Relaxed structures: In3GaTe4

A uniaxial stress strained In3GaTe4 along [001]. Positive strain is tensile. The atoms and the rest of the lattice relaxed, so that the only stress is the imposed one.

In3GaTe4 (I422), -0.8% uniaxial strain along [001], relaxed in PBEsol (VASP):
{"group": "I422", "cell": {"a": 8.21, "c": 6.965}, "sites": [["Ga", "2b", 0, 0, 0.5], ["In", "2a", 0, 0, 0], ["In", "4c", 0, 0.5, 0], ["Te", "8j", 0.1919, 0.3081, 0.25]]}

In3GaTe4 (I422), -1.6% uniaxial strain along [001], relaxed in PBEsol (VASP):
{"group": "I422", "cell": {"a": 8.23, "c": 6.909}, "sites": [["Ga", "2b", 0, 0, 0.5], ["In", "2a", 0, 0, 0], ["In", "4c", 0, 0.5, 0], ["Te", "8j", 0.192, 0.308, 0.25]]}

In3GaTe4 (I422), -2.4% uniaxial strain along [001], relaxed in PBEsol (VASP):
{"group": "I422", "cell": {"a": 8.251, "c": 6.853}, "sites": [["Ga", "2b", 0, 0, 0.5], ["In", "2a", 0, 0, 0], ["In", "4c", 0, 0.5, 0], ["Te", "8j", 0.1922, 0.3078, 0.25]]}

In3GaTe4 (I422), -2.4% uniaxial strain along [001], other dimensions held, relaxed in PBEsol (VASP):
{"group": "I422", "cell": {"a": 8.191, "c": 6.853}, "sites": [["Ga", "2b", 0, 0, 0.5], ["In", "2a", 0, 0, 0], ["In", "4c", 0, 0.5, 0], ["Te", "8j", 0.1934, 0.3066, 0.25]]}
